Rh3PtAl4 (Pmmm)

This crystal was modelled from Ru3PtAl4 (Pmmm) by replacing Ru by Rh.

We optimised the atoms and lattice with plane-wave r2SCAN in our DFT code, keeping the symmetry. For comparison we relaxed it with the hybrid HSE06 (our DFT code) and PBEsol (our DFT code).

Computing times, on virtual CPUs of a shared AMD EPYC server
Method | k-points | One run
r2SCAN (our DFT code) | 12×8×4 | 62 s on 1 CPU
r2SCAN (VASP) | 12×8×4 | not given
PBEsol (our DFT code) | 12×8×4 | 34 s on 1 CPU
r2SCAN (our DFT code, second run) | 12×8×4 | 41 s on 1 CPU
r2SCAN-L (VASP) | 12×8×4 | not given
HSE06 (our DFT code) | 10×7×3 | 64 s on 2 CPUs
One run is the wall time to compute the 8-atom cell from scratch, at fixed geometry with those k-points, plus any analysis of its bands, orbitals and charges, which differs between methods.

HSE06 tends to make a metal's bands too wide and its moments too large, so a GGA is often nearer to measurement. The density of states is a broadened average over interpolated bands, and can be 20% or more from the value at the Fermi level itself.

The crystal is orthorhombic (Pmmm). Its primitive cell in JSON:
{"lattice_angstrom": [[3.2032, 0.0, 0.0], [0.0, 4.1085, 0.0], [0.0, 0.0, 8.22]], "species": ["Al", "Al", "Al", "Al", "Rh", "Rh", "Rh", "Pt"], "fractional": [[0.5, 0.5, 0.0], [0.5, 0.5, 0.5], [0.5, 0.0, 0.2439], [0.5, 0.0, 0.7561], [0.0, 0.0, 0.0], [0.0, 0.5, 0.2527], [0.0, 0.5, 0.7473], [0.0, 0.0, 0.5]]}

Property | Method and value
Formation energy (eV/atom) | r2SCAN gives −1.116, HSE06 gives −1.283, PBEsol gives −1.048
Volume per atom (Å³) | r2SCAN gives 13.52, HSE06 gives 13.42, PBEsol gives 13.44
Bulk modulus (GPa) | HSE06 gives 213, PBEsol gives 210
Density of states at E_F (states/eV per atom) | r2SCAN gives 0.25, HSE06 gives 0.21, PBEsol gives 0.26
Shear modulus (GPa) | HSE06 gives 107, PBEsol gives 99
Debye temperature from elasticity (K) | HSE06 gives 469, PBEsol gives 453

It has no band gap in r2SCAN. It has none in HSE06 either. The machine-learned potential SevenNet-0 disagrees on the shear modulus, giving 37 GPa.

At 0 K, PBEsol finds no imaginary vibration at the zone centre.